Relaxed structures: Pb5SeTe4

A uniaxial stress strained Pb5SeTe4 along [11-20]. Positive strain is tensile. Indices refer to the conventional cell of the ordered crystal (R-3m). On the cubic axes of the simpler crystal in which Se and Te aren't told apart, [11-20] is of the type <110>. The atoms and the rest of the lattice relaxed, so that the only stress is the imposed one.

Pb5SeTe4 (R-3m), relaxed in LDA (CP2K):
{"group": "R-3m", "cell": {"a": 4.444, "c": 54.369}, "sites": [["Pb", "3b", 0, 0, 0.5], ["Pb", "6c", 0, 0, 0.0983], ["Pb", "6c", 0, 0, 0.3035], ["Se", "3a", 0, 0, 0], ["Te", "6c", 0, 0, 0.2008], ["Te", "6c", 0, 0, 0.3975]]}

Pb5SeTe4 (R-3m), -1.5% uniaxial strain along [11-20], relaxed in PBEsol (VASP):
{"group": "C2/m", "cell": {"a": 7.833, "b": 4.44, "c": 18.672, "beta": 97.54}, "sites": [["Pb", "2d", 0, 0.5, 0.5], ["Pb", "4i", 0.098, 0, 0.2951], ["Pb", "4i", 0.1959, 0.5, 0.0897], ["Se", "2a", 0, 0, 0], ["Te", "4i", 0.1027, 0.5, 0.8072], ["Te", "4i", 0.2009, 0, 0.6023]]}

Pb5SeTe4 (R-3m), -1.5% uniaxial strain along [11-20], relaxed in LDA (CP2K):
{"group": "C2/m", "cell": {"a": 7.723, "b": 4.377, "c": 18.396, "beta": 97.56}, "sites": [["Pb", "2d", 0, 0.5, 0.5], ["Pb", "4i", 0.0979, 0, 0.2949], ["Pb", "4i", 0.1958, 0.5, 0.0895], ["Se", "2a", 0, 0, 0], ["Te", "4i", 0.1028, 0.5, 0.8075], ["Te", "4i", 0.2009, 0, 0.6024]]}

Pb5SeTe4 (R-3m), -3% uniaxial strain along [11-20], relaxed in PBEsol (VASP):
{"group": "C2/m", "cell": {"a": 7.861, "b": 4.372, "c": 18.768, "beta": 97.01}, "sites": [["Pb", "2d", 0, 0.5, 0.5], ["Pb", "4i", 0.0977, 0, 0.2951], ["Pb", "4i", 0.1954, 0.5, 0.0898], ["Se", "2a", 0, 0, 0], ["Te", "4i", 0.1029, 0.5, 0.8072], ["Te", "4i", 0.2009, 0, 0.6023]]}

Pb5SeTe4 (R-3m), -3% uniaxial strain along [11-20], relaxed in LDA (CP2K):
{"group": "C2/m", "cell": {"a": 7.748, "b": 4.31, "c": 18.489, "beta": 97.04}, "sites": [["Pb", "2d", 0, 0.5, 0.5], ["Pb", "4i", 0.0976, 0, 0.2949], ["Pb", "4i", 0.1953, 0.5, 0.0896], ["Se", "2a", 0, 0, 0], ["Te", "4i", 0.103, 0.5, 0.8075], ["Te", "4i", 0.201, 0, 0.6023]]}

Pb5SeTe4 (R-3m), -4.5% uniaxial strain along [11-20], relaxed in PBEsol (VASP):
{"group": "C2/m", "cell": {"a": 7.887, "b": 4.305, "c": 18.869, "beta": 96.47}, "sites": [["Pb", "2d", 0, 0.5, 0.5], ["Pb", "4i", 0.0974, 0, 0.2951], ["Pb", "4i", 0.1949, 0.5, 0.0899], ["Se", "2a", 0, 0, 0], ["Te", "4i", 0.1031, 0.5, 0.8071], ["Te", "4i", 0.201, 0, 0.6023]]}

Pb5SeTe4 (R-3m), -4.5% uniaxial strain along [11-20], relaxed in LDA (CP2K):
{"group": "C2/m", "cell": {"a": 7.774, "b": 4.244, "c": 18.586, "beta": 96.48}, "sites": [["Pb", "2d", 0, 0.5, 0.5], ["Pb", "4i", 0.0973, 0, 0.295], ["Pb", "4i", 0.1948, 0.5, 0.0897], ["Se", "2a", 0, 0, 0], ["Te", "4i", 0.1031, 0.5, 0.8074], ["Te", "4i", 0.201, 0, 0.6023]]}

Pb5SeTe4 (R-3m), -4.5% uniaxial strain along [11-20], other dimensions held, relaxed in PBEsol (VASP):
{"group": "C2/m", "cell": {"a": 7.807, "b": 4.305, "c": 18.574, "beta": 98.05}, "sites": [["Pb", "2d", 0, 0.5, 0.5], ["Pb", "4i", 0.0976, 0, 0.295], ["Pb", "4i", 0.1949, 0.5, 0.0896], ["Se", "2a", 0, 0, 0], ["Te", "4i", 0.1033, 0.5, 0.8074], ["Te", "4i", 0.2011, 0, 0.6023]]}

Pb5SeTe4 (R-3m), -4.5% uniaxial strain along [11-20], other dimensions held, relaxed in LDA (CP2K):
{"group": "C2/m", "cell": {"a": 7.697, "b": 4.244, "c": 18.306, "beta": 98.06}, "sites": [["Pb", "2d", 0, 0.5, 0.5], ["Pb", "4i", 0.0973, 0, 0.2948], ["Pb", "4i", 0.1947, 0.5, 0.0894], ["Se", "2a", 0, 0, 0], ["Te", "4i", 0.1034, 0.5, 0.8076], ["Te", "4i", 0.2011, 0, 0.6024]]}
